Relaxed structures: WSeTe

A second layer was laid on a sheet of WSeTe, in different stackings. The atoms and the in-plane lattice relaxed, and the threefold axis kept the layers from sliding.

A sheet of WSeTe, relaxed in rVV10:
3
Lattice="3.4688 0 0 -1.7344 3.0041 0 0 0 16.5327" pbc="T T F"
Se 1.734 1.001 6.5
W 0 2.003 8.142
Te 1.734 1.001 10.031

A sheet of WSeTe, two layers, parallel, Se over a hollow, relaxed in rVV10:
6
Lattice="3.4724 0 0 -1.7362 3.0072 0 0 0 23.0637" pbc="T T F"
Se 0 0 6.316
W 1.736 1.002 7.957
Te 0 0 9.846
Se 0 2.005 13.217
W 0 0 14.86
Te 0 2.005 16.748

A sheet of WSeTe, two layers, turned 180°, Se over Te, relaxed in rVV10:
6
Lattice="3.4683 0 0 -1.7342 3.0037 0 0 0 23.7637" pbc="T T F"
Se 0 0 6.415
W 1.734 1.001 8.057
Te 0 0 9.949
Se 0 0 13.815
W 0 2.002 15.459
Te 0 0 17.349

A sheet of WSeTe, two layers, turned 180°, Se over W, relaxed in rVV10:
6
Lattice="3.4705 0 0 -1.7352 3.0055 0 0 0 23.0637" pbc="T T F"
Se 0 0 6.331
W 1.735 1.002 7.972
Te 0 0 9.863
Se 1.735 1.002 13.201
W 0 0 14.844
Te 1.735 1.002 16.733

A sheet of WSeTe, two layers, turned 180°, Se over a hollow, relaxed in rVV10:
6
Lattice="3.4734 0 0 -1.7367 3.0081 0 0 0 23.0637" pbc="T T F"
Se 0 0 6.286
W 1.737 1.003 7.927
Te 0 0 9.815
Se 0 2.005 13.249
W 1.737 1.003 14.89
Te 0 2.005 16.778
